Crystal record: DyEu2In3Pb2 (Cmcm)

The starting structure is that of Dy3In5 (Cmcm), with the Dy on one of its sites replaced by Eu, and the In on one of its sites replaced by Pb.

VASP relaxed the atoms and the lattice in PBE+U, with PBE PAW potentials (In_d, Eu, Dy_3, Pb_d), a 520 eV cutoff, Gaussian smearing of 0.1 eV, U = 6 eV on Eu f and 4×4×3 k-points along the computed cell's own vectors. The spins are collinear and spin–orbit coupling is left out, so no moment has an orbital part. An atom's moment is the part within a sphere round it, so the atoms' moments needn't add up to the cell's. In a test, a search of spin orders like the one below ended with antiparallel spins for three in four known antiferromagnets, and with parallel ones for seven in eight ferromagnets.

Computing times, on virtual CPUs of a shared server
Method | k-points | Work | Runs | Total CPU time
PBE+U (VASP) | 4×4×3 | 1 cell of 16 atoms, relaxed | 5 | 14 h
A total includes any relaxation, mostly from another method's geometry, and further runs for band edges, spin states, other properties or references, whose cells and meshes can differ.

The 4f electrons of Dy are frozen in the core, as in Dy³⁺, so no computed moment includes theirs. By Hund's rules the free ion has 10 μB, from spin and orbit together, and a crystal's field can lower that. The PBE+U formation energy is against the pure elements, each relaxed by the same method, and has no fitted corrections. In a test on known compounds, such values lay typically 0.05 eV per atom from measured enthalpies, and over 0.18 in one case of ten. It doesn't show whether the crystal is stable against other compounds.

The crystal is orthorhombic, Cmcm (No. 63), with a = 10.370 Å, b = 8.423 Å, c = 10.910 Å. These and the sites are of the conventional cell, and the computed one has 16 atoms.

Element | Site | Position | Spin moment in PBE+U, without the 4f electrons of Dy (μB)
In | 8g | 0.2195, 0.2769, 1/4 | 0.00
In | 4c | 0, 0.0017, 1/4 | 0.00
Eu | 8e | 0.2082, 0, 0 | 6.75
Dy | 4c | 0, 0.6195, 1/4 | −0.02
Pb | 8f | 0, 0.3055, 0.0513 | −0.02

Property | Method and value
Net spin moment of the 16-atom cell, without the 4f electrons of Dy | PBE+U gives 28.50 μB
Formation energy | PBE+U gives −0.442 eV/atom
Volume | PBE+U gives 29.78 Å³ per atom

In PBE+U the state given has parallel spins, and no gap or one of under 0.1 eV. Its spins started with sizes of 7 μB on Eu. The crystal was first relaxed from a start with parallel spins, and two other patterns of signs were then tried at that geometry. The first state is the one given. The nearest other had antiparallel spins that cancel, and lay within 1 meV per atom of Eu of it, above or below. So small a difference leaves the true order open. The relaxation kept the symmetry of the atoms and their starting spins. Any distortions of under 0.02 Å were then averaged out.